Computed properties of GaYN2 (R3m)

This crystal was modelled from GaAlN2 (R3m; itself made from AlN by substitution) by replacing Al by Y.

Method
We optimised the atoms and lattice with plane-wave PBEsol in VASP, keeping the symmetry. We then ran G0W0@PBE (VASP) and the hybrid PBE0@PBE (GPAW) on the result. For comparison we relaxed it with the machine-learned potential PET-OMat-S.

Computing times, on virtual CPUs of a shared server
Method | k-points | One run
PBEsol (VASP) | 10×10×10 | not given
MS2 (VASP) | 10×10×10 | not given
PBE0@PBE (GPAW) | 6×6×6 | 14 min on 2 CPUs
G0W0@PBE (VASP) | 5×5×5 | not given
PET-OMat-S | n/a | under 1 s on 1 CPU
One run is the wall time to compute the 4-atom cell from scratch, at fixed geometry with those k-points, plus any analysis of its bands, orbitals and charges, which differs between methods.

The G0W0@PBE k-mesh misses a band edge, which was reached by a step of 0.08 eV along the PBEsol bands. In PBEsol, the valence edge lies off the points of symmetry and was only roughly located, which at times puts the hole mass 10% or more off.

Structure
data_GaYN2
_symmetry_space_group_name_H-M 'R3m'
_symmetry_Int_Tables_number 160
_cell_length_a 3.439
_cell_length_b 3.439
_cell_length_c 17.088
_cell_angle_alpha 90
_cell_angle_beta 90
_cell_angle_gamma 120
loop_
_atom_site_label
_atom_site_fract_x
_atom_site_fract_y
_atom_site_fract_z
N1 0 0 0.6332
N2 0 0 0.1152
Y1 0 0 0.4994
Ga1 0 0 0.0021

Y has 4 N at 2.17 to 2.29 Å; Ga has 4 N at 1.93 to 2.08 Å.

Properties
Property | Method and value
Band gap (eV) | PBEsol gives 1.08, G0W0@PBE gives 1.85, PBE0@PBE gives 2.83
Formation energy (eV/atom) | PBEsol gives −0.895, PET-OMat-S gives −0.831
Volume per atom (Å³) | PBEsol gives 14.59, PET-OMat-S gives 15.19
Mean static permittivity | PBEsol gives 14.0
Bulk modulus (GPa) | PBEsol gives 129, PET-OMat-S gives 114
Harmonic-mean electron mass (m_e) | PBEsol gives 0.155
Harmonic-mean hole mass (m_e) | PBEsol gives 2.21
Long-wavelength refractive index | PBEsol gives 2.74

In PBEsol the gap is indirect; the valence edge is mainly N p; the conduction edge is mainly N s and Ga s.

Stability
At 0 K, PBEsol finds no imaginary vibration at the zone centre.